Relaxed structures: Sc2GaAl2N5

The amount of C in Sc2GaAl2N5 was varied, by putting it in place of one N atom (next to 3 Ga and 3 Sc) in cells of 40 and 10 atoms. In each cell the atoms and the lattice relaxed.

C substituting for N (next to 3 Ga and 3 Sc) in Sc2GaAl2N5 (R-3m), 5% C, relaxed in r2SCAN:
{"group": "R3m", "cell": {"a": 6.072, "c": 36.828}, "sites": [["Al", "3a", 0, 0, 0.3016], ["Al", "3a", 0, 0, 0.6981], ["Al", "9b", 0.0003, 0.5002, 0.3016], ["Al", "9b", 0.0013, 0.5007, 0.6979], ["C", "3a", 0, 0, 0.802], ["Ga", "3a", 0, 0, 0.5003], ["Ga", "9b", 0.0013, 0.5007, 0.4998], ["N", "3a", 0, 0, 0.1986], ["N", "3a", 0, 0, 0.3951], ["N", "3a", 0, 0, 0.6048], ["N", "3a", 0, 0, 0.9999], ["N", "9b", 0.0031, 0.5015, 0.2003], ["N", "9b", 0.1667, 0.3333, 0.3334], ["N", "9b", 0.1667, 0.3335, 0.938], ["N", "9b", 0.1672, 0.3343, 0.134], ["N", "9b", 0.1672, 0.3343, 0.7286], ["Sc", "3a", 0, 0, 0.0988], ["Sc", "3a", 0, 0, 0.9015], ["Sc", "9b", 0.001, 0.5005, 0.0981], ["Sc", "9b", 0.1668, 0.3335, 0.2348]]}

C substituting for N (next to 3 Ga and 3 Sc) in Sc2GaAl2N5 (R-3m), 5% C, relaxed in PBEsol:
{"group": "R3m", "cell": {"a": 6.068, "c": 36.62}, "sites": [["Al", "3a", 0, 0, 0.3015], ["Al", "3a", 0, 0, 0.6985], ["Al", "9b", 0.0004, 0.5002, 0.3014], ["Al", "9b", 0.001, 0.5005, 0.6982], ["C", "3a", 0, 0, 0.8019], ["Ga", "3a", 0, 0, 0.5002], ["Ga", "9b", 0.0015, 0.5008, 0.4996], ["N", "3a", 0, 0, 0.1987], ["N", "3a", 0, 0, 0.3954], ["N", "3a", 0, 0, 0.6045], ["N", "3a", 0, 0, 0.9999], ["N", "9b", 0, 0.5, 0], ["N", "9b", 0.0028, 0.5014, 0.2004], ["N", "9b", 0.1668, 0.3335, 0.9377], ["N", "9b", 0.167, 0.3341, 0.7289], ["N", "9b", 0.1671, 0.3342, 0.1338], ["Sc", "3a", 0, 0, 0.0989], ["Sc", "3a", 0, 0, 0.9014], ["Sc", "9b", 0.001, 0.5005, 0.0985], ["Sc", "9b", 0.1667, 0.3334, 0.2346]]}

C substituting for N (next to 3 Ga and 3 Sc) in Sc2GaAl2N5 (R-3m), 5% C, relaxed in r2SCAN+D3(BJ):
{"group": "R3m", "cell": {"a": 6.048, "c": 36.688}, "sites": [["Al", "3a", 0, 0, 0.3019], ["Al", "3a", 0, 0, 0.6983], ["Al", "9b", 0.1668, 0.3337, 0.0317], ["Al", "9b", 0.1674, 0.3347, 0.6354], ["C", "3a", 0, 0, 0.1981], ["Ga", "3a", 0, 0, 0.4998], ["Ga", "9b", 0.1674, 0.3347, 0.8335], ["N", "3a", 0, 0, 0.0001], ["N", "3a", 0, 0, 0.3952], ["N", "3a", 0, 0, 0.6049], ["N", "3a", 0, 0, 0.8014], ["N", "9b", 0, 0.5, 0], ["N", "9b", 0.0002, 0.5001, 0.3953], ["N", "9b", 0.001, 0.5005, 0.1993], ["N", "9b", 0.0011, 0.5005, 0.6048], ["N", "9b", 0.1681, 0.3363, 0.1331], ["Sc", "3a", 0, 0, 0.0985], ["Sc", "3a", 0, 0, 0.9012], ["Sc", "9b", 0.0002, 0.5001, 0.0985], ["Sc", "9b", 0.1672, 0.3343, 0.2353]]}

C substituting for N (next to 3 Ga and 3 Sc) in Sc2GaAl2N5 (R-3m), 20% C, relaxed in r2SCAN:
10
Lattice="-1.5154 2.6248 0 1.5154 2.6248 0 1.5154 -0.8749 -12.5463" pbc="T T T"
N 0 1.75 -12.538
Al 1.515 2.625 -11.334
N 1.515 0.875 -10.247
Sc 0 1.75 -8.877
N 1.515 2.625 -7.607
Ga 1.515 0.875 -6.346
C 0 1.75 -5.099
Sc 1.515 2.625 -3.572
N 0 3.5 -2.275
Al 0 1.75 -1.109

C substituting for N (next to 3 Ga and 3 Sc) in Sc2GaAl2N5 (R-3m), 20% C, relaxed in PBEsol:
10
Lattice="-1.5123 2.6195 0 1.5123 2.6195 0 1.5123 -0.8732 -12.499" pbc="T T T"
N 0 1.746 -12.49
Al 1.512 2.619 -11.287
N 1.512 0.873 -10.198
Sc 0 1.746 -8.84
N 1.512 2.619 -7.581
Ga 1.512 0.873 -6.319
C 0 1.746 -5.075
Sc 1.512 2.619 -3.564
N 0 3.493 -2.276
Al 0 1.746 -1.113

C substituting for N (next to 3 Ga and 3 Sc) in Sc2GaAl2N5 (R-3m), 20% C, relaxed in r2SCAN+D3(BJ):
10
Lattice="-1.5095 2.6146 0 1.5095 2.6146 0 1.5095 -0.8715 -12.4973" pbc="T T T"
N 0 1.743 -12.487
Al 1.51 2.615 -11.293
N 1.51 0.872 -10.208
Sc 0 1.743 -8.844
N 1.51 2.615 -7.575
Ga 1.51 0.872 -6.321
C 0 1.743 -5.078
Sc 1.51 2.615 -3.56
N 0 3.486 -2.263
Al 0 1.743 -1.106

C substituting for N (next to 3 Ga and 3 Sc) in Sc2GaAl2N5 (R-3m), 20% C, relaxed in HSE06:
10
Lattice="-1.5123 2.6193 0 1.5123 2.6193 0 1.5123 -0.8731 -12.5262" pbc="T T T"
N 0 1.746 -12.518
Al 1.512 2.619 -11.317
N 1.512 0.873 -10.23
Sc 0 1.746 -8.867
N 1.512 2.619 -7.603
Ga 1.512 0.873 -6.346
C 0 1.746 -5.081
Sc 1.512 2.619 -3.556
N 0 3.492 -2.271
Al 0 1.746 -1.104
